Trigonal AgInGe2O6 from first principles

This crystal was built from CuInGe2O6 (R3; itself made from ZnSnO3 by substitution) by replacing Cu by Ag.

Method
Our DFT code relaxed the cell in r2SCAN, with our DFT code's soft PAW datasets, plane waves to 500 eV, Gaussian smearing of 0.1 eV. A copy was also relaxed with PBEsol (our DFT code) and the machine-learned potential SevenNet-0.

Computing times, on virtual CPUs of a shared AMD EPYC server
Method | k-points | One run
r2SCAN (our DFT code) | 8×8×8 | 80 s on 1 CPU
r2SCAN (VASP) | 8×8×8 | not given
PBEsol (our DFT code) | 8×8×8 | 60 s on 1 CPU
SCAN+rVV10 (VASP) | 8×8×8 | not given
r2SCAN+rVV10 (our DFT code) | 8×8×8 | 53 s on 1 CPU
SevenNet-0 | n/a | under 1 s on 1 CPU
One run is the wall time to compute the 10-atom cell from scratch, at fixed geometry with those k-points, plus any analysis of its bands, orbitals and charges, which differs between methods.

The density of states is a broadened average over interpolated bands, and can be 20% or more from the value at the Fermi level itself.

Structure
The crystal is trigonal (R3). Its primitive cell in extended XYZ format, in Å:
10
Lattice="2.6221 1.5139 4.4006 -2.6221 1.5139 4.4006 0 -3.0277 4.4006" pbc="T T T"
O 1.539 -0.468 7.586
O -0.364 1.567 7.586
O -1.175 -1.099 7.586
O -1.579 0.286 5.438
O 1.037 1.225 5.438
O 0.542 -1.51 5.438
Ag 0 0 3.344
Ge 0 0 0.033
Ge 0 0 6.64
In 0 0 10.283

Stability
At 0 K, PBEsol finds no imaginary vibration at the zone centre.

Properties
Formation energy (eV/atom): r2SCAN gives −1.389, PBEsol gives −1.287, SevenNet-0 gives −1.243
Volume per atom (Å³): r2SCAN gives 10.48, PBEsol gives 10.57, SevenNet-0 gives 11.10
Bulk modulus (GPa): PBEsol gives 166, SevenNet-0 gives 126
Density of states at E_F (states/eV per atom): r2SCAN gives 0.18, PBEsol gives 0.28
Shear modulus (GPa): PBEsol gives 80, SevenNet-0 gives 56
Debye temperature from elasticity (K): PBEsol gives 501, SevenNet-0 gives 424
Highest phonon at Γ (cm⁻¹): PBEsol gives 682, SevenNet-0 gives 680

It has no band gap in r2SCAN, and the states at the Fermi level are mainly Ag d and O p.